Crystal record: Mo6CoPt (Pm-3)

This crystal was built from Mo6IrPt (Pm-3; itself made from Mo3Pt by substitution) by replacing Ir by Co.

Method
The DFT code relaxed the cell in PBE, with the DFT code's soft PAW datasets, plane waves to 420 eV, Gaussian smearing of 0.1 eV. A copy was also relaxed with the machine-learned potential PET-OMat-S.

Computing times, on virtual CPUs of a shared Intel Xeon (Granite Rapids) server
Method | k-points | One run
PBE | 8×8×8 | 3.2 min on 1 CPU
PET-OMat-S | n/a | under 1 s on 1 CPU
One run is the wall time to compute the 8-atom cell from scratch, at fixed geometry with those k-points, plus any analysis of its bands, orbitals and charges, which differs between methods.

The density of states is a broadened average over interpolated bands, and can be 20% or more from the value at the Fermi level itself. Bulk Mo6CoPt was computed with parallel spins. At its relaxed geometry under PBE, the lower of two antiparallel starts ends within 15 meV per magnetic atom, so the true order is left open.

Structure
The crystal is cubic (Pm-3). Its primitive cell in JSON:
{"lattice_angstrom": [[0.0, -4.9538, 0.0], [4.9538, 0.0, 0.0], [0.0, 0.0, 4.9538]], "species": ["Mo", "Mo", "Mo", "Mo", "Mo", "Mo", "Co", "Pt"], "fractional": [[0.0, 0.256, 0.5], [0.0, 0.744, 0.5], [0.5, 0.0, 0.256], [0.5, 0.0, 0.744], [0.256, 0.5, 0.0], [0.744, 0.5, 0.0], [0.5, 0.5, 0.5], [0.0, 0.0, 0.0]]}

Properties
Property | PBE | PET-OMat-S
Formation energy (eV/atom) | −0.013 | −0.022
Spin moment per atom (μB) | 0.24 | n/a
Volume per atom (Å³) | 15.20 | 15.11
Bulk modulus (GPa) | 254 | 243
Density of states at E_F (states/eV per atom) | 1.13 | n/a
Shear modulus (GPa) | 102 | 77
Debye temperature from elasticity (K) | 404 | 352
Highest phonon at Γ (cm⁻¹) | 260 | 269

It has no band gap in PBE, and the states at the Fermi level are mainly Mo d and Co d.

Stability
At 0 K, PBE finds no imaginary vibration at the zone centre.